Relaxed structures: GaP

In GaP, every P atom was replaced by N, As or Sb. Each began in the structure of GaP, and the atoms and the lattice relaxed within its symmetry.

GaP (Fm-3m), relaxed in AM05 (VASP):
{"group": "Fm-3m", "cell": {"a": 5.079}, "sites": [["Ga", "4a", 0, 0, 0], ["P", "4b", 0, 0, 0.5]]}

GaP (Fm-3m), relaxed in OFR2 (VASP):
{"group": "Fm-3m", "cell": {"a": 5.101}, "sites": [["Ga", "4a", 0, 0, 0], ["P", "4b", 0, 0, 0.5]]}

GaP (Fm-3m), relaxed in r2SCAN+SOC (our DFT code):
{"group": "Fm-3m", "cell": {"a": 5.118}, "sites": [["Ga", "4a", 0, 0, 0], ["P", "4b", 0, 0, 0.5]]}

GaP (Fm-3m), relaxed in HSEsol+SOC (our DFT code):
{"group": "Fm-3m", "cell": {"a": 5.073}, "sites": [["Ga", "4a", 0, 0, 0], ["P", "4b", 0, 0, 0.5]]}

GaN (Fm-3m), relaxed in r2SCAN (our DFT code):
{"group": "Fm-3m", "cell": {"a": 4.217}, "sites": [["Ga", "4a", 0, 0, 0], ["N", "4b", 0, 0, 0.5]]}

GaN (Fm-3m), relaxed in OFR2 (VASP):
{"group": "Fm-3m", "cell": {"a": 4.222}, "sites": [["Ga", "4a", 0, 0, 0], ["N", "4b", 0, 0, 0.5]]}

GaN (Fm-3m), relaxed in r2SCAN+SOC (our DFT code):
{"group": "Fm-3m", "cell": {"a": 4.217}, "sites": [["Ga", "4a", 0, 0, 0], ["N", "4b", 0, 0, 0.5]]}

GaN (Fm-3m), relaxed in HSEsol+SOC (our DFT code):
{"group": "Fm-3m", "cell": {"a": 4.179}, "sites": [["Ga", "4a", 0, 0, 0], ["N", "4b", 0, 0, 0.5]]}

GaAs (Fm-3m), unstable to distortion according to a learned potential, relaxed in r2SCAN (our DFT code):
{"group": "Fm-3m", "cell": {"a": 5.33}, "sites": [["As", "4b", 0, 0, 0.5], ["Ga", "4a", 0, 0, 0]]}

GaAs (Fm-3m), unstable to distortion according to a learned potential, relaxed in OFR2 (VASP):
{"group": "Fm-3m", "cell": {"a": 5.295}, "sites": [["As", "4b", 0, 0, 0.5], ["Ga", "4a", 0, 0, 0]]}

GaAs (Fm-3m), unstable to distortion according to a learned potential, relaxed in r2SCAN+SOC (our DFT code):
{"group": "Fm-3m", "cell": {"a": 5.331}, "sites": [["As", "4b", 0, 0, 0.5], ["Ga", "4a", 0, 0, 0]]}

GaAs (Fm-3m), unstable to distortion according to a learned potential, relaxed in HSE06 (our DFT code):
{"group": "Fm-3m", "cell": {"a": 5.328}, "sites": [["As", "4b", 0, 0, 0.5], ["Ga", "4a", 0, 0, 0]]}

GaAs (Fm-3m), unstable to distortion according to a learned potential, relaxed in HSEsol+SOC (our DFT code):
{"group": "Fm-3m", "cell": {"a": 5.277}, "sites": [["As", "4b", 0, 0, 0.5], ["Ga", "4a", 0, 0, 0]]}

GaSb (Fm-3m), unstable to distortion according to a learned potential, relaxed in r2SCAN (our DFT code):
{"group": "Fm-3m", "cell": {"a": 5.739}, "sites": [["Ga", "4a", 0, 0, 0], ["Sb", "4b", 0, 0, 0.5]]}

GaSb (Fm-3m), unstable to distortion according to a learned potential, relaxed in AM05 (VASP):
{"group": "Fm-3m", "cell": {"a": 5.692}, "sites": [["Ga", "4a", 0, 0, 0], ["Sb", "4b", 0, 0, 0.5]]}

GaSb (Fm-3m), unstable to distortion according to a learned potential, relaxed in OFR2 (VASP):
{"group": "Fm-3m", "cell": {"a": 5.687}, "sites": [["Ga", "4a", 0, 0, 0], ["Sb", "4b", 0, 0, 0.5]]}

GaSb (Fm-3m), unstable to distortion according to a learned potential, relaxed in r2SCAN+SOC (our DFT code):
{"group": "Fm-3m", "cell": {"a": 5.743}, "sites": [["Ga", "4a", 0, 0, 0], ["Sb", "4b", 0, 0, 0.5]]}

GaSb (Fm-3m), unstable to distortion according to a learned potential, relaxed in HSE06 (our DFT code):
{"group": "Fm-3m", "cell": {"a": 5.738}, "sites": [["Ga", "4a", 0, 0, 0], ["Sb", "4b", 0, 0, 0.5]]}

GaSb (Fm-3m), unstable to distortion according to a learned potential, relaxed in HSEsol+SOC (our DFT code):
{"group": "Fm-3m", "cell": {"a": 5.683}, "sites": [["Ga", "4a", 0, 0, 0], ["Sb", "4b", 0, 0, 0.5]]}

GaAs (Fm-3m), held on the lattice of GaP, relaxed in r2SCAN (our DFT code):
{"group": "Fm-3m", "cell": {"a": 5.119}, "sites": [["As", "4b", 0, 0, 0.5], ["Ga", "4a", 0, 0, 0]]}

GaAs (Fm-3m), held on the lattice of GaP, relaxed in PBEsol (our DFT code):
{"group": "Fm-3m", "cell": {"a": 5.09}, "sites": [["As", "4b", 0, 0, 0.5], ["Ga", "4a", 0, 0, 0]]}

GaAs (Fm-3m), held on the lattice of GaP, relaxed in OFR2 (VASP):
{"group": "Fm-3m", "cell": {"a": 5.101}, "sites": [["As", "4b", 0, 0, 0.5], ["Ga", "4a", 0, 0, 0]]}

GaAs (Fm-3m), held on the lattice of GaP, relaxed in r2SCAN+SOC (our DFT code):
{"group": "Fm-3m", "cell": {"a": 5.118}, "sites": [["As", "4b", 0, 0, 0.5], ["Ga", "4a", 0, 0, 0]]}

GaAs (Fm-3m), held on the lattice of GaP, relaxed in HSE06 (our DFT code):
{"group": "Fm-3m", "cell": {"a": 5.115}, "sites": [["As", "4b", 0, 0, 0.5], ["Ga", "4a", 0, 0, 0]]}

GaAs (Fm-3m), held on the lattice of GaP, relaxed in HSEsol+SOC (our DFT code):
{"group": "Fm-3m", "cell": {"a": 5.073}, "sites": [["As", "4b", 0, 0, 0.5], ["Ga", "4a", 0, 0, 0]]}
